Relaxed structures: NbB

Biaxial strain was applied to NbB in the (010) plane. Positive strain is tensile. The atoms and the rest of the lattice relaxed, so that the only stress is the imposed one.

NbB (Cmcm), relaxed in r2SCAN-L (VASP):
{"group": "Cmcm", "cell": {"a": 3.302, "b": 8.745, "c": 3.166}, "sites": [["B", "4c", 0, 0.4417, 0.75], ["Nb", "4c", 0, 0.1454, 0.75]]}

NbB (Cmcm), +1% biaxial strain in the (010) plane, relaxed in r2SCAN (VASP):
{"group": "Cmcm", "cell": {"a": 3.329, "b": 8.704, "c": 3.198}, "sites": [["B", "4c", 0, 0.441, 0.75], ["Nb", "4c", 0, 0.1451, 0.75]]}

NbB (Cmcm), +1% biaxial strain in the (010) plane, relaxed in PBEsol (VASP):
{"group": "Cmcm", "cell": {"a": 3.308, "b": 8.647, "c": 3.183}, "sites": [["B", "4c", 0, 0.4406, 0.75], ["Nb", "4c", 0, 0.1452, 0.75]]}

NbB (Cmcm), +2% biaxial strain in the (010) plane, relaxed in r2SCAN (VASP):
{"group": "Cmcm", "cell": {"a": 3.362, "b": 8.668, "c": 3.23}, "sites": [["B", "4c", 0, 0.4404, 0.75], ["Nb", "4c", 0, 0.1449, 0.75]]}

NbB (Cmcm), +2% biaxial strain in the (010) plane, relaxed in PBEsol (VASP):
{"group": "Cmcm", "cell": {"a": 3.341, "b": 8.611, "c": 3.215}, "sites": [["B", "4c", 0, 0.4401, 0.75], ["Nb", "4c", 0, 0.1451, 0.75]]}

NbB (Cmcm), +3% biaxial strain in the (010) plane, relaxed in r2SCAN (VASP):
{"group": "Cmcm", "cell": {"a": 3.395, "b": 8.634, "c": 3.261}, "sites": [["B", "4c", 0, 0.4399, 0.75], ["Nb", "4c", 0, 0.1448, 0.75]]}

NbB (Cmcm), +3% biaxial strain in the (010) plane, relaxed in PBEsol (VASP):
{"group": "Cmcm", "cell": {"a": 3.374, "b": 8.577, "c": 3.246}, "sites": [["B", "4c", 0, 0.4396, 0.75], ["Nb", "4c", 0, 0.1448, 0.75]]}

NbB (Cmcm), +3% biaxial strain in the (010) plane, relaxed in r2SCAN-L (VASP):
{"group": "Cmcm", "cell": {"a": 3.401, "b": 8.633, "c": 3.261}, "sites": [["B", "4c", 0, 0.4399, 0.75], ["Nb", "4c", 0, 0.1449, 0.75]]}

NbB (Cmcm), +3% biaxial strain in the (010) plane, other dimensions held, relaxed in r2SCAN (VASP):
{"group": "Cmcm", "cell": {"a": 3.395, "b": 8.743, "c": 3.261}, "sites": [["B", "4c", 0, 0.4406, 0.75], ["Nb", "4c", 0, 0.1446, 0.75]]}

NbB (Cmcm), +3% biaxial strain in the (010) plane, other dimensions held, relaxed in PBEsol (VASP):
{"group": "Cmcm", "cell": {"a": 3.374, "b": 8.686, "c": 3.246}, "sites": [["B", "4c", 0, 0.4403, 0.75], ["Nb", "4c", 0, 0.1447, 0.75]]}
